Relaxed structures: PbSnS2

One point defect at a time was put into PbSnS2: Sn vacancy; Sn-on-Pb antisite; S interstitial. The perfect cell has 28 atoms. Its lattice was held, and the atoms relaxed.

A neutral Sn vacancy in PbSnS2 (R-3m), 28-atom cell, relaxed in PBE (GPAW):
{"group": "R-3", "cell": {"a": 11.071, "c": 20.509}, "sites": [["Pb", "3a", 0, 0, 0], ["Pb", "18f", 0.0435, 0.235, 0.6644], ["S", "6c", 0, 0, 0.2403], ["S", "18f", 0.0393, 0.2357, 0.9151], ["S", "18f", 0.0603, 0.2588, 0.4182], ["Sn", "18f", 0.0561, 0.2434, 0.1674]]}

A neutral Sn-on-Pb antisite in PbSnS2 (R-3m), 28-atom cell, relaxed in PBE (GPAW):
{"group": "R-3", "cell": {"a": 11.071, "c": 20.509}, "sites": [["Pb", "18f", 0.0482, 0.2389, 0.6666], ["S", "6c", 0, 0, 0.247], ["S", "18f", 0.0458, 0.2332, 0.9149], ["S", "18f", 0.048, 0.2383, 0.4193], ["Sn", "3a", 0, 0, 0], ["Sn", "3b", 0, 0, 0.5], ["Sn", "18f", 0.0474, 0.2373, 0.1663]]}

A neutral S interstitial in PbSnS2 (R-3m), 28-atom cell, relaxed in PBE (GPAW):
29
Lattice="6.2769 -1.208 -6.8364 2.0923 -6.0399 6.8364 -4.1846 -4.8319 -6.8364" pbc="T T T"
S 2.152 -5.776 -8.717
Pb -3.776 -4.926 -7.105
Pb 2.091 -8.165 -6.952
Pb 0.066 -4.837 -6.999
Pb 4.323 -4.761 -6.879
S 3.049 -10.428 -5.485
S 6.439 -3.456 -5.32
S 4.187 -7.055 -5.188
S 2.15 -3.744 -4.988
S -1.941 -3.43 -4.977
S -0.026 -7.367 -4.9
Sn -2.062 -5.952 -3.481
Sn 2.104 -6.04 -3.459
Sn 0.1 -2.42 -3.492
Sn 4.492 -9.523 -3.383
Sn 6.319 -5.994 -3.369
Sn 4.211 -2.635 -3.419
Sn -0.248 -9.48 -3.276
S 1.89 -8.627 -1.836
S -2.321 -8.131 -1.829
S 0.036 -4.825 -1.779
S 6.555 -8.189 -1.717
S 4.263 -5.032 -1.732
S 2.455 -1.537 -1.733
Pb 4.031 -7.379 -0.167
Pb -0.024 -7.178 -0.015
Pb 2.136 -3.734 0.018
S 2.068 -6.206 1.652
S 5.483 -6.392 2.073
